Relaxed structures: TaCo2Cu

In TaCo2Cu, every Co atom was replaced by Al or Ir. Each began in the structure of TaCo2Cu, and the atoms and the lattice relaxed within its symmetry.

TaCo2Cu (P4/mmm), relaxed in SG4 (VASP):
{"group": "P4/mmm", "cell": {"a": 3.789, "c": 3.335}, "sites": [["Co", "2e", 0, 0.5, 0.5], ["Cu", "1c", 0.5, 0.5, 0], ["Ta", "1a", 0, 0, 0]]}

TaCo2Cu (P4/mmm), relaxed in LDA (Quantum ESPRESSO):
{"group": "P4/mmm", "cell": {"a": 3.74, "c": 3.311}, "sites": [["Co", "2e", 0, 0.5, 0.5], ["Cu", "1c", 0.5, 0.5, 0], ["Ta", "1a", 0, 0, 0]]}

TaCo2Cu (P4/mmm), relaxed in SCAN (VASP):
{"group": "P4/mmm", "cell": {"a": 3.773, "c": 3.332}, "sites": [["Co", "2e", 0, 0.5, 0.5], ["Cu", "1c", 0.5, 0.5, 0], ["Ta", "1a", 0, 0, 0]]}

TaAl2Cu (P4/mmm), relaxed in SG4 (VASP):
{"group": "P4/mmm", "cell": {"a": 3.933, "c": 3.776}, "sites": [["Al", "2e", 0, 0.5, 0.5], ["Cu", "1c", 0.5, 0.5, 0], ["Ta", "1a", 0, 0, 0]]}

TaAl2Cu (P4/mmm), relaxed in SCAN (VASP):
{"group": "P4/mmm", "cell": {"a": 3.926, "c": 3.745}, "sites": [["Al", "2e", 0, 0.5, 0.5], ["Cu", "1c", 0.5, 0.5, 0], ["Ta", "1a", 0, 0, 0]]}

TaIr2Cu (P4/mmm), relaxed in SG4 (VASP):
{"group": "P4/mmm", "cell": {"a": 3.972, "c": 3.601}, "sites": [["Cu", "1c", 0.5, 0.5, 0], ["Ir", "2e", 0, 0.5, 0.5], ["Ta", "1a", 0, 0, 0]]}

TaIr2Cu (P4/mmm), relaxed in LDA (Quantum ESPRESSO):
{"group": "P4/mmm", "cell": {"a": 3.938, "c": 3.579}, "sites": [["Cu", "1c", 0.5, 0.5, 0], ["Ir", "2e", 0, 0.5, 0.5], ["Ta", "1a", 0, 0, 0]]}

TaIr2Cu (P4/mmm), relaxed in SCAN (VASP):
{"group": "P4/mmm", "cell": {"a": 3.945, "c": 3.581}, "sites": [["Cu", "1c", 0.5, 0.5, 0], ["Ir", "2e", 0, 0.5, 0.5], ["Ta", "1a", 0, 0, 0]]}

TaIr2Cu (P4/mmm), held on the lattice of TaCo2Cu, relaxed in r2SCAN (our DFT code):
{"group": "P4/mmm", "cell": {"a": 3.799, "c": 3.339}, "sites": [["Cu", "1c", 0.5, 0.5, 0], ["Ir", "2e", 0, 0.5, 0.5], ["Ta", "1a", 0, 0, 0]]}

TaIr2Cu (P4/mmm), held on the lattice of TaCo2Cu, relaxed in PBEsol (our DFT code):
{"group": "P4/mmm", "cell": {"a": 3.78, "c": 3.34}, "sites": [["Cu", "1c", 0.5, 0.5, 0], ["Ir", "2e", 0, 0.5, 0.5], ["Ta", "1a", 0, 0, 0]]}

TaIr2Cu (P4/mmm), held on the lattice of TaCo2Cu, relaxed in SG4 (VASP):
{"group": "P4/mmm", "cell": {"a": 3.789, "c": 3.335}, "sites": [["Cu", "1c", 0.5, 0.5, 0], ["Ir", "2e", 0, 0.5, 0.5], ["Ta", "1a", 0, 0, 0]]}

TaIr2Cu (P4/mmm), held on the lattice of TaCo2Cu, relaxed in LDA (Quantum ESPRESSO):
{"group": "P4/mmm", "cell": {"a": 3.74, "c": 3.311}, "sites": [["Cu", "1c", 0.5, 0.5, 0], ["Ir", "2e", 0, 0.5, 0.5], ["Ta", "1a", 0, 0, 0]]}

TaIr2Cu (P4/mmm), held on the lattice of TaCo2Cu, relaxed in SCAN (VASP):
{"group": "P4/mmm", "cell": {"a": 3.773, "c": 3.332}, "sites": [["Cu", "1c", 0.5, 0.5, 0], ["Ir", "2e", 0, 0.5, 0.5], ["Ta", "1a", 0, 0, 0]]}
